Relaxed structures: Nb2O5

In Nb2O5, every O atom was replaced by S or Se. Each began in the structure of Nb2O5, and the atoms and the lattice relaxed within its symmetry.

Nb2O5 (C2/c), relaxed in vdW-DF3-opt1 (Quantum ESPRESSO):
{"group": "C2/c", "cell": {"a": 12.791, "b": 4.876, "c": 5.546, "beta": 104.97}, "sites": [["Nb", "8f", 0.1399, 0.2405, 0.2506], ["O", "4e", 0, 0.0997, 0.25], ["O", "8f", 0.109, 0.4447, 0.969], ["O", "8f", 0.206, 0.0724, 0.6282]]}

Nb2S5 (C2/c), relaxed in r2SCAN (our DFT code):
{"group": "C2/c", "cell": {"a": 14.537, "b": 5.871, "c": 7.032, "beta": 106.26}, "sites": [["Nb", "8f", 0.1491, 0.2475, 0.3408], ["S", "4e", 0, 0.0665, 0.25], ["S", "8f", 0.0755, 0.4839, 0.5638], ["S", "8f", 0.2158, 0.0107, 0.11]]}

Nb2S5 (C2/c), relaxed in PBEsol (our DFT code):
{"group": "C2/c", "cell": {"a": 14.507, "b": 5.729, "c": 6.961, "beta": 106.25}, "sites": [["Nb", "8f", 0.1491, 0.2493, 0.3412], ["S", "4e", 0, 0.0669, 0.25], ["S", "8f", 0.0768, 0.4838, 0.5622], ["S", "8f", 0.2173, 0.0219, 0.1064]]}

Nb2Se5 (C2/c), relaxed in vdW-DF3-opt1 (Quantum ESPRESSO):
{"group": "C2/c", "cell": {"a": 15.446, "b": 6.493, "c": 6.643, "beta": 103.32}, "sites": [["Nb", "8f", 0.1463, 0.2631, 0.3228], ["Se", "4e", 0, 0.074, 0.25], ["Se", "8f", 0.1064, 0.4113, 0.9506], ["Se", "8f", 0.195, 0.1107, 0.6797]]}
